Trigonal SnGePAs from first principles

This crystal was built from ZnGePAs (R3m) by replacing Zn by Sn.

The geometry is from r2SCAN (500 eV cutoff) under symmetry constraints. Values from PBEsol follow a separate relaxation.

Computing times, on virtual CPUs of a shared AMD EPYC server
Method | k-points | One run
r2SCAN | 12×12×12 | 92 s on 1 CPU
PBEsol | 12×12×12 | 64 s on 1 CPU
r2SCAN+SOC | 12×12×12 | 1.9 min on 2 CPUs
HSE06 | 10×10×10 | 67 s on 8 CPUs
One run is the wall time to compute the 4-atom cell from scratch, at fixed geometry with those k-points, plus any analysis of its bands, orbitals and charges, which differs between methods.

The cell's proportions changed by 30% as it relaxed. A machine-learned potential finds that this structure, once disturbed, distorts and gains at least 63 meV per atom. The formation energy's elemental references include orthorhombic P. The plasma energy is the unscreened one, from the bands' slopes on the Fermi surface, which was sampled on a fine grid of its own, and not on the k-mesh. It is not the plasmon's energy, which is shifted by transitions between bands. Among metals that have been measured, Drude fits to optical data mostly come within 10% of such values for simple and noble metals. They are up to about 40% lower for transition metals and their compounds, and lower still for strongly correlated ones. The mean over directions is a root mean square, and can be far from the value in any one direction: here the values in the basal plane and along c differ by a factor of up to 2.2. The product ρλ of resistivity and mean free path follows from the Fermi surface alone, which was sampled on a fine grid of its own, and not on the k-mesh. It assumes one mean free path λ for all electrons, and gives neither ρ nor λ by itself. The smaller it is, the less resistivity a thin film's or wire's surfaces add. As a guide to real films it is rough: among metals that have been measured, fits to resistivity against thickness match it for some, and are larger for most, at times tenfold. The mean over directions is a harmonic one, and can be far from the value in any one direction: here the values in the basal plane and along c differ by a factor of up to 3.8.

The crystal is trigonal (R3m). Its primitive cell in extended XYZ format, in Å:
4
Lattice="-2.2464 3.8909 0 2.2464 3.8909 0 -2.2464 -1.297 -5.7144" pbc="T T T"
P 0 5.188 -0.465
Sn 0 2.594 -5.674
Ge 0 5.188 -2.854
As 0 2.594 -3.026

At 0 K, PBEsol finds it unstable against strain. In r2SCAN it is unstable against its elements.

Property | Method and value
Formation energy (eV/atom) | r2SCAN gives 0.147, PBEsol gives 0.119
Volume per atom (Å³) | r2SCAN gives 24.97, PBEsol gives 24.19
Drude plasma energy (mean over directions), in eV | r2SCAN gives 5.02, PBEsol gives 4.95
Resistivity times mean free path, ρλ (mean over directions), in 10⁻¹⁶ Ω m² | r2SCAN gives 17.2, PBEsol gives 17.4

It has no band gap in r2SCAN. It has none in HSE06 either.